Relaxed structures: Cu

One point defect at a time was put into pure Cu: Cu vacancy; N interstitial; B interstitial. The perfect cell has 36 atoms. Its lattice was held, and the atoms relaxed.

A neutral Cu vacancy in Cu (P63/mmc), 36-atom cell, relaxed in r2SCAN (VASP):
{"group": "P-6m2", "cell": {"a": 7.602, "c": 8.271}, "sites": [["Cu", "1b", 0, 0, 0.5], ["Cu", "1c", "1/3", "2/3", 0], ["Cu", "1d", "1/3", "2/3", 0.5], ["Cu", "1e", "2/3", "1/3", 0], ["Cu", "1f", "2/3", "1/3", 0.5], ["Cu", "6l", 0.3299, 0, 0], ["Cu", "6m", 0.0002, 0.3334, 0.5], ["Cu", "6n", 0.1102, 0.2204, 0.2472], ["Cu", "6n", 0.1108, 0.5554, 0.2488], ["Cu", "6n", 0.4434, 0.2217, 0.2495]]}

A neutral N interstitial in Cu (P63/mmc), 36-atom cell, relaxed in r2SCAN (VASP):
{"group": "P-3m1", "cell": {"a": 7.602, "c": 8.271}, "sites": [["Cu", "6i", 0.1113, 0.5556, 0.3742], ["Cu", "6i", 0.1113, 0.5557, 0.874], ["Cu", "6i", 0.1117, 0.2233, 0.3776], ["Cu", "6i", 0.1184, 0.2368, 0.8655], ["Cu", "6i", 0.223, 0.4459, 0.6224], ["Cu", "6i", 0.2238, 0.4476, 0.1256], ["N", "1a", 0, 0, 0]]}

A neutral N interstitial in Cu (P63/mmc), 36-atom cell, relaxed in PBEsol (VASP):
{"group": "P-3m1", "cell": {"a": 7.574, "c": 8.241}, "sites": [["Cu", "6i", 0.1113, 0.5556, 0.3743], ["Cu", "6i", 0.1114, 0.5557, 0.8741], ["Cu", "6i", 0.1116, 0.2232, 0.3774], ["Cu", "6i", 0.1183, 0.2366, 0.8661], ["Cu", "6i", 0.2229, 0.4459, 0.6226], ["Cu", "6i", 0.2238, 0.4476, 0.1256], ["N", "1a", 0, 0, 0]]}

A neutral B interstitial in Cu (P63/mmc), 36-atom cell, relaxed in r2SCAN (VASP):
{"group": "P-3m1", "cell": {"a": 7.602, "c": 8.271}, "sites": [["B", "1a", 0, 0, 0], ["Cu", "6i", 0.1107, 0.5554, 0.3721], ["Cu", "6i", 0.1116, 0.2231, 0.3775], ["Cu", "6i", 0.1118, 0.5559, 0.873], ["Cu", "6i", 0.1188, 0.2375, 0.8624], ["Cu", "6i", 0.2227, 0.4454, 0.1231], ["Cu", "6i", 0.2238, 0.4476, 0.6196]]}
